Relaxed structures: W3MoS4Se2Te2

In W3MoS4Se2Te2, one S atom in 16 (site 4 of 4) was replaced by P, Cl or As. All runs used one cell of 48 atoms, in which the atoms and the lattice relaxed.

W3MoS4Se2Te2 (P3m1), relaxed in r2SCAN+D3(BJ):
{"group": "P3m1", "cell": {"a": 3.283, "c": 26.022}, "sites": [["Mo", "1c", "2/3", "1/3", 0.2555], ["S", "1b", "1/3", "2/3", 0.1971], ["S", "1b", "1/3", "2/3", 0.3138], ["S", "1b", "1/3", "2/3", 0.683], ["S", "1b", "1/3", "2/3", 0.8001], ["Se", "1c", "2/3", "1/3", 0.4339], ["Se", "1c", "2/3", "1/3", 0.5621], ["Te", "1c", "2/3", "1/3", 0.0725], ["Te", "1c", "2/3", "1/3", 0.9261], ["W", "1b", "1/3", "2/3", 0.498], ["W", "1b", "1/3", "2/3", 0.9993], ["W", "1c", "2/3", "1/3", 0.7415]]}

W3MoS4Se2Te2 (P3m1), relaxed in rVV10:
{"group": "P3m1", "cell": {"a": 3.337, "c": 26.208}, "sites": [["Mo", "1b", "1/3", "2/3", 0.7441], ["S", "1a", 0, 0, 0.1999], ["S", "1a", 0, 0, 0.3178], ["S", "1a", 0, 0, 0.6854], ["S", "1a", 0, 0, 0.8029], ["Se", "1b", "1/3", "2/3", 0.437], ["Se", "1b", "1/3", "2/3", 0.5669], ["Te", "1b", "1/3", "2/3", 0.0748], ["Te", "1b", "1/3", "2/3", 0.9267], ["W", "1a", 0, 0, 0.0008], ["W", "1a", 0, 0, 0.5019], ["W", "1b", "1/3", "2/3", 0.2589]]}

P substituting for S (site 4 of 4) in W3MoS4Se2Te2 (P3m1), 1 in 16, spin-polarized, relaxed in r2SCAN+D3(BJ):
{"group": "P3m1", "cell": {"a": 6.572, "c": 25.837}, "sites": [["Mo", "1c", "2/3", "1/3", 0.2552], ["Mo", "3d", 0.1667, 0.3333, 0.2552], ["P", "1a", 0, 0, 0.8027], ["S", "1a", 0, 0, 0.1964], ["S", "1a", 0, 0, 0.314], ["S", "1a", 0, 0, 0.6841], ["S", "3d", 0, 0.5, 0.314], ["S", "3d", 0.0008, 0.5004, 0.8015], ["S", "3d", 0.5, 0, 0.1964], ["S", "3d", 0.5015, 0.003, 0.6845], ["Se", "1c", "2/3", "1/3", 0.4344], ["Se", "1c", "2/3", "1/3", 0.5635], ["Se", "3d", 0.1666, 0.3333, 0.4345], ["Se", "3d", 0.1667, 0.3334, 0.5636], ["Te", "1c", "2/3", "1/3", 0.0706], ["Te", "1c", "2/3", "1/3", 0.9234], ["Te", "3d", 0.1665, 0.3329, 0.9229], ["Te", "3d", 0.1665, 0.3331, 0.0709], ["W", "1a", 0, 0, 0.499], ["W", "1a", 0, 0, 0.9969], ["W", "1c", "2/3", "1/3", 0.7434], ["W", "3d", 0.0009, 0.5005, 0.997], ["W", "3d", 0.166, 0.3319, 0.7431], ["W", "3d", 0.5, 0, 0.499]]}

P substituting for S (site 4 of 4) in W3MoS4Se2Te2 (P3m1), 1 in 16, spin-polarized, relaxed in rVV10:
{"group": "P3m1", "cell": {"a": 6.677, "c": 26.075}, "sites": [["Mo", "1c", "2/3", "1/3", 0.2557], ["Mo", "3d", 0.1667, 0.3333, 0.2557], ["P", "1a", 0, 0, 0.8022], ["S", "1a", 0, 0, 0.1967], ["S", "1a", 0, 0, 0.3148], ["S", "1a", 0, 0, 0.6829], ["S", "3d", 0.0008, 0.5004, 0.801], ["S", "3d", 0.5, 0, 0.3148], ["S", "3d", 0.5, 0, 0.1967], ["S", "3d", 0.5015, 0.0031, 0.6834], ["Se", "1c", "2/3", "1/3", 0.4336], ["Se", "1c", "2/3", "1/3", 0.564], ["Se", "3d", 0.1666, 0.3333, 0.4336], ["Se", "3d", 0.1667, 0.3334, 0.5641], ["Te", "1c", "2/3", "1/3", 0.0719], ["Te", "1c", "2/3", "1/3", 0.9231], ["Te", "3d", 0.1665, 0.3331, 0.9226], ["Te", "3d", 0.1665, 0.3331, 0.0721], ["W", "1a", 0, 0, 0.4988], ["W", "1a", 0, 0, 0.9973], ["W", "1c", "2/3", "1/3", 0.7426], ["W", "3d", 0.0009, 0.5004, 0.9975], ["W", "3d", 0.1658, 0.3316, 0.7422], ["W", "3d", 0.5, 0, 0.4988]]}

Cl substituting for S (site 4 of 4) in W3MoS4Se2Te2 (P3m1), 1 in 16, spin-polarized, relaxed in r2SCAN+D3(BJ):
{"group": "P3m1", "cell": {"a": 6.588, "c": 25.973}, "sites": [["Cl", "1a", 0, 0, 0.8026], ["Mo", "1c", "2/3", "1/3", 0.2555], ["Mo", "3d", "1/6", "1/3", 0.2555], ["S", "1a", 0, 0, 0.1972], ["S", "1a", 0, 0, 0.3138], ["S", "1a", 0, 0, 0.6852], ["S", "3d", 0, 0.5, 0.1972], ["S", "3d", 0.0019, 0.501, 0.6823], ["S", "3d", 0.5, 0, 0.3138], ["S", "3d", 0.5004, 0.0008, 0.7994], ["Se", "1c", "2/3", "1/3", 0.4339], ["Se", "1c", "2/3", "1/3", 0.5621], ["Se", "3d", 0.1666, 0.3332, 0.5621], ["Se", "3d", 0.1667, 0.3334, 0.4339], ["Te", "1c", "2/3", "1/3", 0.0726], ["Te", "1c", "2/3", "1/3", 0.9261], ["Te", "3d", 0.1667, 0.3334, 0.0725], ["Te", "3d", 0.1667, 0.3335, 0.9264], ["W", "1a", 0, 0, 0.498], ["W", "1a", 0, 0, 0.9994], ["W", "1c", "2/3", "1/3", 0.7409], ["W", "3d", 0, 0.5, 0.4981], ["W", "3d", 0.1717, 0.3435, 0.7409], ["W", "3d", 0.5002, 0.0005, 0.9993]]}

Cl substituting for S (site 4 of 4) in W3MoS4Se2Te2 (P3m1), 1 in 16, spin-polarized, relaxed in rVV10:
{"group": "P3m1", "cell": {"a": 6.694, "c": 26.16}, "sites": [["Cl", "1a", 0, 0, 0.8034], ["Mo", "1c", "2/3", "1/3", 0.2559], ["Mo", "3d", 0.1667, 0.3333, 0.2559], ["S", "1a", 0, 0, 0.1972], ["S", "1a", 0, 0, 0.3145], ["S", "1a", 0, 0, 0.6846], ["S", "3d", 0, 0.5, 0.1972], ["S", "3d", 0.0019, 0.501, 0.6814], ["S", "3d", 0.5, 0, 0.3145], ["S", "3d", 0.5003, 0.0007, 0.7995], ["Se", "1c", "2/3", "1/3", 0.4332], ["Se", "1c", "2/3", "1/3", 0.5629], ["Se", "3d", 0.1666, 0.3332, 0.563], ["Se", "3d", 0.1667, 0.3334, 0.4331], ["Te", "1c", "2/3", "1/3", 0.0735], ["Te", "1c", "2/3", "1/3", 0.9251], ["Te", "3d", 0.1667, 0.3334, 0.0733], ["Te", "3d", 0.1668, 0.3335, 0.9254], ["W", "1a", 0, 0, 0.4981], ["W", "1a", 0, 0, 0.9993], ["W", "1c", "2/3", "1/3", 0.7405], ["W", "3d", 0.0001, 0.5, 0.4981], ["W", "3d", 0.172, 0.3441, 0.7405], ["W", "3d", 0.5003, 0.0007, 0.9992]]}

As substituting for S (site 4 of 4) in W3MoS4Se2Te2 (P3m1), 1 in 16, spin-polarized, relaxed in r2SCAN+D3(BJ):
{"group": "P3m1", "cell": {"a": 6.577, "c": 25.88}, "sites": [["As", "1a", 0, 0, 0.8064], ["Mo", "1c", "2/3", "1/3", 0.2556], ["Mo", "3d", 0.1667, 0.3333, 0.2556], ["S", "1a", 0, 0, 0.197], ["S", "1a", 0, 0, 0.3143], ["S", "1a", 0, 0, 0.6839], ["S", "3d", 0, 0.5, 0.197], ["S", "3d", 0.0008, 0.5004, 0.7998], ["S", "3d", 0.5, 0, 0.3143], ["S", "3d", 0.5016, 0.0033, 0.683], ["Se", "1c", "2/3", "1/3", 0.4344], ["Se", "1c", "2/3", "1/3", 0.5631], ["Se", "3d", 0.1667, 0.3333, 0.4344], ["Se", "3d", 0.1667, 0.3333, 0.5632], ["Te", "1c", "2/3", "1/3", 0.0717], ["Te", "1c", "2/3", "1/3", 0.9241], ["Te", "3d", 0.1665, 0.333, 0.0716], ["Te", "3d", 0.1669, 0.3338, 0.9241], ["W", "1a", 0, 0, 0.4988], ["W", "1a", 0, 0, 0.9977], ["W", "1c", "2/3", "1/3", 0.7418], ["W", "3d", 0, 0.5, 0.4988], ["W", "3d", 0.1677, 0.3353, 0.7413], ["W", "3d", 0.5, 0.0001, 0.998]]}

As substituting for S (site 4 of 4) in W3MoS4Se2Te2 (P3m1), 1 in 16, spin-polarized, relaxed in rVV10:
{"group": "P3m1", "cell": {"a": 6.684, "c": 26.129}, "sites": [["As", "1a", 0, 0, 0.8064], ["Mo", "1c", "2/3", "1/3", 0.2561], ["Mo", "3d", 0.1667, 0.3333, 0.2561], ["S", "1a", 0, 0, 0.1972], ["S", "1a", 0, 0, 0.315], ["S", "1a", 0, 0, 0.6829], ["S", "3d", 0, 0.5, 0.1972], ["S", "3d", 0.0008, 0.5004, 0.7994], ["S", "3d", 0.5, 0, 0.315], ["S", "3d", 0.5017, 0.0034, 0.6819], ["Se", "1c", "2/3", "1/3", 0.4335], ["Se", "1c", "2/3", "1/3", 0.5635], ["Se", "3d", 0.1666, 0.3333, 0.4335], ["Se", "3d", 0.1667, 0.3333, 0.5636], ["Te", "1c", "2/3", "1/3", 0.073], ["Te", "1c", "2/3", "1/3", 0.9239], ["Te", "3d", 0.1665, 0.333, 0.0728], ["Te", "3d", 0.167, 0.3339, 0.9239], ["W", "1a", 0, 0, 0.4985], ["W", "1a", 0, 0, 0.9982], ["W", "1c", "2/3", "1/3", 0.7411], ["W", "3d", 0, 0.5, 0.4985], ["W", "3d", 0.1677, 0.3354, 0.7405], ["W", "3d", 0.5001, 0.0002, 0.9985]]}
